Crystal record: AuAg12In3 (Pmmm)

The starting structure is that of Ag3In (Pm-3m), with 1/4 of the In replaced by Au in one ordered arrangement.

r2SCAN: meta-GGA DFT (VASP), gave the structure
PBEsol: plane-wave DFT (VASP), relaxed for itself
PET-OMAD-S: machine-learned potential, relaxed for itself

Computing times, on virtual CPUs of a shared Intel Xeon server
Method | k-points | One run
r2SCAN (VASP) | 8×6×3 | not given
r2SCAN (GPAW) | 8×6×3 | 9.2 min on 8 CPUs
PBEsol (VASP) | 8×6×3 | not given
LAK (VASP) | 8×6×3 | not given
PET-OMAD-S | n/a | under 1 s on 1 CPU
One run is the wall time to compute the 16-atom cell from scratch, at fixed geometry with those k-points, plus any analysis of its bands, orbitals and charges, which differs between methods.

The density of states is a broadened average over interpolated bands, and can be 20% or more from the value at the Fermi level itself. The k-mesh alone can make changes of about 3% in the density of states, so its trend here is hardly resolved.

Orthorhombic, Pmmm (No. 47), with a = 4.175 Å, b = 5.913 Å, c = 11.747 Å
Ag 4v (1/2, 0.250, 0.3742), 1c (0, 0, 1/2), 2r (0, 1/2, 0.2476), 4v (1/2, 0.253, 0.1227), 1a (0, 0, 0)
In 2q (0, 0, 0.2473), 1g (0, 1/2, 1/2)
Au 1e (0, 1/2, 0)

Property | r2SCAN | PBEsol | PET-OMAD-S
Formation energy (eV/atom) | −0.046 | −0.056 | −0.047
Volume per atom (Å³) | 18.13 | 17.47 | 17.45
Bulk modulus (GPa) | n/a | n/a | 103
Density of states within 0.4 eV of E_F (states/eV per atom) | 0.28 | 0.29 | n/a

It has no band gap in r2SCAN.

At 0 K, PET-OMAD-S finds no imaginary vibration in a supercell of 64 atoms.